Relaxed structures: BaSn

In BaSn, every Ba atom was replaced by Ca or Cs. Each began in the structure of BaSn, and the atoms and the lattice relaxed within its symmetry.

BaSn (Cmcm), relaxed in PBEsol (VASP):
{"group": "Cmcm", "cell": {"a": 5.263, "b": 12.495, "c": 4.629}, "sites": [["Ba", "4c", 0, 0.1357, 0.75], ["Sn", "4c", 0, 0.4268, 0.75]]}

BaSn (Cmcm), relaxed in LDA (ABINIT):
{"group": "Cmcm", "cell": {"a": 5.205, "b": 12.392, "c": 4.578}, "sites": [["Ba", "4c", 0, 0.1369, 0.75], ["Sn", "4c", 0, 0.4269, 0.75]]}

BaSn (Cmcm), relaxed in optB88-vdW (CP2K):
{"group": "Cmcm", "cell": {"a": 5.378, "b": 12.773, "c": 4.765}, "sites": [["Ba", "4c", 0, 0.136, 0.75], ["Sn", "4c", 0, 0.4244, 0.75]]}

CaSn (Cmcm), relaxed in PBEsol (VASP):
{"group": "Cmcm", "cell": {"a": 4.74, "b": 11.454, "c": 4.327}, "sites": [["Ca", "4c", 0, 0.1344, 0.75], ["Sn", "4c", 0, 0.4149, 0.75]]}

CaSn (Cmcm), relaxed in optB88-vdW (CP2K):
{"group": "Cmcm", "cell": {"a": 4.82, "b": 11.617, "c": 4.422}, "sites": [["Ca", "4c", 0, 0.1331, 0.75], ["Sn", "4c", 0, 0.4123, 0.75]]}

CsSn (Cmcm), relaxed in PBEsol (VASP):
{"group": "Cmcm", "cell": {"a": 5.915, "b": 14.192, "c": 4.533}, "sites": [["Cs", "4c", 0, 0.1495, 0.75], ["Sn", "4c", 0, 0.4398, 0.75]]}

CsSn (Cmcm), relaxed in LDA (ABINIT):
{"group": "Cmcm", "cell": {"a": 5.774, "b": 13.882, "c": 4.482}, "sites": [["Cs", "4c", 0, 0.1507, 0.75], ["Sn", "4c", 0, 0.4394, 0.75]]}

CsSn (Cmcm), relaxed in optB88-vdW (CP2K):
{"group": "Cmcm", "cell": {"a": 6.093, "b": 14.432, "c": 4.665}, "sites": [["Cs", "4c", 0, 0.1502, 0.75], ["Sn", "4c", 0, 0.4394, 0.75]]}

CaSn (Cmcm), held on the lattice of BaSn, relaxed in PBEsol (VASP):
{"group": "Cmcm", "cell": {"a": 5.263, "b": 12.495, "c": 4.629}, "sites": [["Ca", "4c", 0, 0.1282, 0.75], ["Sn", "4c", 0, 0.4203, 0.75]]}

CaSn (Cmcm), held on the lattice of BaSn, relaxed in LDA (ABINIT):
{"group": "Cmcm", "cell": {"a": 5.205, "b": 12.391, "c": 4.578}, "sites": [["Ca", "4c", 0, 0.1272, 0.75], ["Sn", "4c", 0, 0.4202, 0.75]]}

CaSn (Cmcm), held on the lattice of BaSn, relaxed in optB88-vdW (CP2K):
{"group": "Cmcm", "cell": {"a": 5.378, "b": 12.774, "c": 4.764}, "sites": [["Ca", "4c", 0, 0.1278, 0.75], ["Sn", "4c", 0, 0.4168, 0.75]]}
